Computed properties of Hf2ZrAu3Ag3Zn3 (Imm2)

Hf2ZrAu3Ag3Zn3 was derived from HfAuCuZn (F-43m) by replacing Cu by Ag, then replacing 33.3% of the Hf by Zr in an ordered pattern.

How was it computed?
r2SCAN: meta-GGA DFT (our DFT code), gave the structure
PBEsol: plane-wave DFT (our DFT code), relaxed for itself
PET-OMat-S: machine-learned potential, relaxed for itself
optPBE-vdW: plane-wave DFT (VASP), relaxed for itself

Computing times, on virtual CPUs of a shared AMD EPYC server
Method | k-points | One run
r2SCAN (our DFT code) | 11×11×11 | 5 min on 6 CPUs
PBEsol (our DFT code) | 11×11×11 | 4.6 min on 2 CPUs
optPBE-vdW (VASP) | 11×11×11 | not given
r2SCAN+D3(BJ)-ATM (our DFT code) | 11×11×11 | 2.9 min on 8 CPUs
PET-OMat-S | n/a | under 1 s on 1 CPU
One run is the wall time to compute the 12-atom cell from scratch, at fixed geometry with those k-points, plus any analysis of its bands, orbitals and charges, which differs between methods.

optPBE-vdW is a nonlocal van der Waals functional whose exchange was fitted to molecular dimers. The density of states is a broadened average over interpolated bands, and can be 20% or more from the value at the Fermi level itself.

Where are the atoms?
The crystal is orthorhombic (Imm2). Its primitive cell in POSCAR format:
Hf2ZrAu3Ag3Zn3
1.0
0 3.2626 3.2626
6.5447 0 0
-3.2723 3.2642 -6.5268
Ag Zn Zr Hf Au
3 3 1 2 3
Direct
0.5 0.7456 0
0.832 0.0841 0.6639
0.168 0.4201 0.3361
0 0.5001 0
0.335 0.835 0.67
0.665 0.1649 0.33
0 0.9998 0
0.3331 0.3332 0.6663
0.6669 0.667 0.3337
0.5 0.2553 0
0.8316 0.5791 0.6632
0.1684 0.9158 0.3368

What does the calculation predict?
Property | r2SCAN | PBEsol | PET-OMat-S | optPBE-vdW
Formation energy (eV/atom) | −0.281 | −0.301 | −0.290 | −0.273
Volume per atom (Å³) | 17.42 | 17.07 | 17.81 | 18.02
Bulk modulus (GPa) | n/a | n/a | 121 | n/a
Density of states within 0.4 eV of E_F (states/eV per atom) | 0.37 | 0.39 | n/a | 0.42

It has no band gap in r2SCAN.

What is known of its stability?
At 0 K, r2SCAN finds no imaginary vibration at the zone centre, though PET-OMat-S finds a vibration that is very soft or unstable.